Crystal record: YIn3Si2 (P6/mmm)

YIn3Si2 was built from LaAg3Si2 (P6/mmm; itself made from LaRu3Si2 by substitution) by replacing La by Y, then replacing Ag by In.

Structure relaxed by PBEsol in the program VASP. Relaxed separately: the machine-learned potential PET-OMat-S.

Computing times, on virtual CPUs of a shared server
Method | k-points | One run
PBEsol (VASP) | 7×7×9 | 1.8 min on 1 CPU
PET-OMat-S | n/a | under 1 s on 1 CPU
One run is the wall time to compute the 6-atom cell from scratch, at fixed geometry with those k-points, plus any analysis of its bands, orbitals and charges, which differs between methods.

A machine-learned potential finds that this structure, once disturbed, distorts and gains at least 242 meV per atom. The density of states is a broadened average over interpolated bands, and can be 20% or more from the value at the Fermi level itself.

The crystal is hexagonal (P6/mmm). Its primitive cell in POSCAR format:
YIn3Si2
1.0
5.7646 0 0
-2.8823 4.9923 0
0 0 4.7854
Si In Y
2 3 1
Direct
0.3333 0.6667 0
0.6667 0.3333 0
0 0.5 0.5
0.5 0.5 0.5
0.5 0 0.5
0 0 0

At 0 K, PET-OMat-S finds it unstable, with imaginary vibration at the zone centre (down to 46i cm⁻¹). In PBEsol it is unstable against its elements.

Formation energy (eV/atom): PBEsol gives 0.146, PET-OMat-S gives 0.172
Volume per atom (Å³): PBEsol gives 22.95, PET-OMat-S gives 24.17
Density of states at E_F (states/eV per atom): PBEsol gives 0.59

It has no band gap in PBEsol.